Relaxed structures: WMoN2

Films of WMoN2 with (11-20) faces were cut to different thicknesses. Each has the bulk's composition, and bare surfaces. The in-plane lattice was held at the bulk's, and all atoms relaxed.

The (11-20) surface of WMoN2 (P3m1), 4.4 Å film, relaxed in PBEsol (VASP):
12
Lattice="6.3206 0 0 0 5.0328 0 0 0 15.9057" pbc="T T F"
N 6.134 0.833 6.37
N 2.978 4.218 6.412
W 4.255 0.723 6.732
Mo 1.071 4.325 6.755
Mo 0.862 1.589 7.953
N 2.865 1.712 7.953
N 6.036 3.288 7.953
W 4.026 3.408 7.953
W 4.255 0.723 9.174
Mo 1.071 4.325 9.151
N 6.134 0.833 9.535
N 2.978 4.218 9.494

The (11-20) surface of WMoN2 (P3m1), 5.8 Å film, relaxed in PBEsol (VASP):
16
Lattice="6.3206 0 0 0 5.0328 0 0 0 17.3586" pbc="T T F"
N 6.154 0.788 6.353
N 2.953 4.313 6.469
Mo 1.055 4.337 6.733
W 4.285 0.73 6.784
N 2.892 1.708 7.891
N 6.095 3.293 7.86
Mo 0.91 1.6 7.976
W 4.1 3.362 7.951
W 4.1 0.846 9.407
Mo 0.91 4.117 9.383
N 6.095 0.776 9.499
N 2.892 4.224 9.467
Mo 1.055 1.82 10.625
W 4.285 3.246 10.574
N 2.953 1.797 10.889
N 6.154 3.305 11.005

The (11-20) surface of WMoN2 (P3m1), 7.3 Å film, relaxed in PBEsol (VASP):
20
Lattice="6.3206 0 0 0 5.0328 0 0 0 18.8115" pbc="T T F"
N 6.115 0.809 6.321
N 2.945 4.253 6.379
W 4.233 0.696 6.714
Mo 1.037 4.355 6.712
Mo 0.928 1.589 7.898
N 2.943 1.719 7.912
N 6.119 3.298 7.913
W 4.109 3.418 7.901
W 4.144 0.851 9.406
N 6.164 0.9 9.406
N 2.984 4.13 9.406
Mo 0.957 4.174 9.406
Mo 0.928 1.589 10.914
N 2.943 1.719 10.899
N 6.119 3.298 10.898
W 4.109 3.418 10.91
W 4.233 0.696 12.098
Mo 1.037 4.355 12.1
N 2.945 4.253 12.432
N 6.115 0.809 12.491

The (11-20) surface of WMoN2 (P3m1), 8.7 Å film, relaxed in PBEsol (VASP):
24
Lattice="6.3206 0 0 0 5.0328 0 0 0 20.2643" pbc="T T F"
N 6.105 0.832 6.337
N 2.936 4.234 6.388
W 4.224 0.685 6.722
Mo 1.031 4.366 6.718
Mo 0.887 1.602 7.921
N 2.91 1.692 7.897
N 6.098 3.326 7.908
W 4.082 3.395 7.905
Mo 1.015 4.187 9.339
W 4.187 0.852 9.369
N 3.012 4.159 9.43
N 6.179 0.866 9.472
N 3.012 1.642 10.834
N 6.179 3.383 10.792
Mo 1.015 1.671 10.925
W 4.187 3.369 10.895
Mo 0.887 4.118 12.343
N 6.098 0.81 12.356
W 4.082 0.878 12.36
N 2.91 4.209 12.367
Mo 1.031 1.849 13.546
W 4.224 3.202 13.542
N 2.936 1.717 13.876
N 6.105 3.349 13.927
